Monoclinic Sn2PbSiO8 from first principles

This crystal was modelled from Sn2GeSiO8 (C2; itself made from SiO2 by substitution) by replacing Ge by Pb.

Method
We optimised the atoms and lattice with plane-wave PBE in VASP, keeping the symmetry. We then ran the hybrid HSE06@PBE (GPAW) on the result. For comparison we relaxed it with the machine-learned potential MACE-MPA-0+D3(BJ).

Computing times, on virtual CPUs of a shared server
Method | k-points | One run
PBE (VASP) | 5×5×4 | not given
HSE06@PBE (GPAW) | 3×3×2 | 2.1 min on 4 CPUs
MACE-MPA-0+D3(BJ) | n/a | under 1 s on 1 CPU
One run is the wall time to compute the 12-atom cell from scratch, at fixed geometry with those k-points, plus any analysis of its bands, orbitals and charges, which differs between methods.

The cell's proportions changed by 56% as it relaxed. The HSE06@PBE k-mesh misses a band edge, which was reached by a step of 0.20 eV along the PBE bands. Spin-orbit coupling is left out of the properties listed below, though the crystal holds Pb.

Structure
The crystal is monoclinic (C2). Its primitive cell in fractional coordinates:
a, b, c = 4.194, 4.194, 9.651 Å; α, β, γ = 89.28°, 89.28°, 89.67°
O 0.7615 0.7773 0.9827
O 0.2451 0.2635 0.4373
O 0.7365 0.7549 0.5627
O 0.7449 0.2524 0.1678
O 0.2227 0.2385 0.0173
O 0.7476 0.2551 0.8322
O 0.2486 0.7681 0.2718
O 0.2319 0.7514 0.7282
Si 0.8391 0.1609 0
Pb 0.2368 0.7632 0.5
Sn 0.7212 0.7358 0.7762
Sn 0.2642 0.2788 0.2238

Stability
At 0 K, MACE-MPA-0+D3(BJ) finds it unstable, with imaginary vibration in a supercell of 48 atoms (down to 43i cm⁻¹).

Properties
Method | Band gap (eV) | Formation energy (eV/atom) | Volume per atom (Å³) | Bulk modulus (GPa)
PBE | 0.41 | −1.559 | 14.15 | n/a
HSE06@PBE | 1.75 | n/a | n/a | n/a
MACE-MPA-0+D3(BJ) | n/a | −1.796 | 13.84 | 101

In PBE the gap is indirect; the valence edge is mainly O p; the conduction edge is mainly O p and Pb s.